Crystal record: TiMo3Se4Te4 (P3m1)

This crystal was built from WMo3Se4Te4 (P3m1; itself made from MoSe2 by substitution) by replacing W by Ti.

How was it computed?
GPAW relaxed the cell in PBE+D3(BJ), with GPAW's PBE PAW data sets, plane waves to 550 eV, Gaussian smearing of 0.1 eV, D3(BJ) dispersion. That geometry also served for r2SCAN+rVV10 (VASP).

Computing times, on virtual CPUs of a shared server
Method | k-points | One run
PBE+D3(BJ) (GPAW) | 11×11×1 | 2.2 min on 6 CPUs
r2SCAN+rVV10 (VASP) | 11×11×1 | not given
One run is the wall time to compute the 12-atom cell from scratch, at fixed geometry with those k-points, plus any analysis of its bands, orbitals and charges, which differs between methods.

The density of states is a broadened average over interpolated bands, and can be 20% or more from the value at the Fermi level itself.

What does the calculation predict?
Property | PBE+D3(BJ) | r2SCAN+rVV10
Formation energy (eV/atom) | −0.539 | n/a
Volume per atom (Å³) | 22.04 | n/a
Density of states within 0.4 eV of E_F (states/eV per atom) | 0.33 | 0.29

It has no band gap in PBE+D3(BJ), and the states at the Fermi level are mainly Ti d and Te p.

Where are the atoms?
The crystal is trigonal, P3m1 (No. 156), with a = 3.408 Å, c = 26.303 Å. Its sites are Se 1a (0, 0, 0.4460), 1a (0, 0, 0.9309), 1b (1/3, 2/3, 0.6950), 1a (0, 0, 0.8070); Mo 1a (0, 0, 0.1185), 1b (1/3, 2/3, 0.8689), 1a (0, 0, 0.6340); Te 1b (1/3, 2/3, 0.1889), 1a (0, 0, 0.3124), 1b (1/3, 2/3, 0.0484), 1b (1/3, 2/3, 0.5631); Ti 1b (1/3, 2/3, 0.3868).